HfZrCo2B6 (C2/m)

HfZrCo2B6 was built from TiCoB3 (Cmcm) by making a 2 + 2 superlattice of Ti and Hf (001) planes (on the ordered crystal's own axes), then replacing Ti by Zr.

The geometry is from r2SCAN (our DFT code, 500 eV cutoff) under symmetry constraints. Single-point runs followed with the hybrid HSE06 (our DFT code). Values from PBEsol (our DFT code) follow a separate relaxation.

Computing times, on virtual CPUs of a shared AMD EPYC server
Method | k-points | One run
r2SCAN (our DFT code) | 10×5×10 | 2.5 min on 2 CPUs
r2SCAN (VASP) | 10×5×10 | not given
PBEsol (our DFT code) | 10×5×10 | 1.7 min on 2 CPUs
r2SCAN+rVV10 (our DFT code) | 10×5×10 | 2.5 min on 2 CPUs
OFR2 (VASP) | 10×5×10 | not given
HSE06 (our DFT code) | 10×5×10 | 6.8 min on 16 CPUs
One run is the wall time to compute the 20-atom cell from scratch, at fixed geometry with those k-points, plus any analysis of its bands, orbitals and charges, which differs between methods.

The properties listed below are for a state with no moment on Co. HSE06 tends to make a metal's bands too wide and its moments too large, so a GGA is often nearer to measurement. The density of states is a broadened average over interpolated bands, and can be 20% or more from the value at the Fermi level itself.

The crystal is monoclinic (C2/m). Its primitive cell in extended XYZ format, in Å:
20
Lattice="-0.5814 3.27 0 -0.0001 0 6.2186 9.0663 -0.0747 -0.0002" pbc="T T T"
B 2.033 2.048 0.785
B 2.032 2.048 3.879
B 6.452 1.147 2.324
B 6.452 1.147 5.449
B 0.152 1.714 0.784
B 0.159 1.715 3.879
B 8.333 1.482 2.325
B 8.326 1.48 5.449
B 5.569 0.99 0.778
B 5.563 0.989 3.886
B 2.916 2.205 2.332
B 2.922 2.206 5.441
Hf 7.116 2.952 0.778
Hf 1.369 0.243 2.331
Zr 7.114 2.952 3.886
Zr 1.371 0.244 5.442
Co 3.621 0.644 0.782
Co 3.62 0.644 3.882
Co 4.864 2.552 2.327
Co 4.864 2.552 5.446

Property | Method and value
Formation energy (eV/atom) | r2SCAN gives −0.654, PBEsol gives −0.734
Volume per atom (Å³) | r2SCAN gives 9.20, PBEsol gives 9.07
Density of states within 0.4 eV of E_F (states/eV per atom) | r2SCAN gives 0.22, HSE06 gives 0.13, PBEsol gives 0.26
Highest phonon at Γ (cm⁻¹) | PBEsol gives 822

It has no band gap in r2SCAN. It has none in HSE06 either.

At 0 K, PBEsol finds no imaginary vibration at the zone centre.